Gd2Co5Si8 (P-3m1)

The starting structure is that of Gd2Fe5Si8 (P-3m1), with Fe replaced by Co.

VASP relaxed the atoms and the lattice in PBE+U, with PBE PAW potentials (Si, Co, Gd), a 520 eV cutoff, Gaussian smearing of 0.1 eV, U = 6 eV on Gd f and 8×8×2 k-points along the computed cell's own vectors. The spins are collinear and spin–orbit coupling is left out, so no moment has an orbital part. An atom's moment is the part within a sphere round it, so the atoms' moments needn't add up to the cell's. In a test, such moments on V to Ni lay typically 0.2 to 0.4 μB from measured ordered moments. In a test, a search of spin orders like the one below ended with antiparallel spins for three in four known antiferromagnets, and with parallel ones for seven in eight ferromagnets.

Computing times, on virtual CPUs of a shared server
Method | k-points | Work | Runs | Total CPU time
PBE+U (VASP) | 8×8×2 | 1 cell of 15 atoms, relaxed | 5 | 8.5 h
A total includes any relaxation, mostly from another method's geometry, and further runs for band edges, spin states, other properties or references, whose cells and meshes can differ.

The PBE+U formation energy is against the pure elements, each relaxed by the same method, and has no fitted corrections. In a test on known compounds, such values lay typically 0.05 eV per atom from measured enthalpies, and over 0.18 in one case of ten. It doesn't show whether the crystal is stable against other compounds.

The crystal is trigonal, P-3m1 (No. 164), with a = 3.886 Å, c = 16.303 Å. These and the sites are of the conventional cell, and the computed one has 15 atoms.

Element | Site | Position | Spin moment in PBE+U (μB)
Si | 2d | 1/3, 2/3, 0.4450 | −0.02
Si | 2d | 1/3, 2/3, 0.0451 | 0.00
Si | 2c | 0, 0, 0.3564 | −0.03
Si | 2c | 0, 0, 0.1269 | −0.02
Co | 2d | 2/3, 1/3, 0.4032 | −0.46
Co | 2d | 2/3, 1/3, 0.0963 | −0.06
Co | 1b | 0, 0, 1/2 | −0.80
Gd | 2d | 1/3, 2/3, 0.2444 | 6.90

Net spin moment of the 15-atom cell: PBE+U gives 12.39 μB
Formation energy: PBE+U gives −0.621 eV/atom
Volume: PBE+U gives 14.22 Å³ per atom

In PBE+U the state given has antiparallel spins that don't cancel, and no gap or one of under 0.1 eV. Its spins started with sizes of 2.5 μB on Co and 7 μB on Gd. The crystal was first relaxed from a start with the spin of Gd opposed to those of the 3d metals, and two other patterns of signs were then tried at that geometry. The first state is the one given. The nearest other had parallel spins, with a net moment of 15.78 μB for this cell, and lay 1 meV per atom of Co or Gd above it. So small a difference leaves the true order open. The relaxation kept the symmetry of the atoms and their starting spins. Any distortions of under 0.02 Å were then averaged out.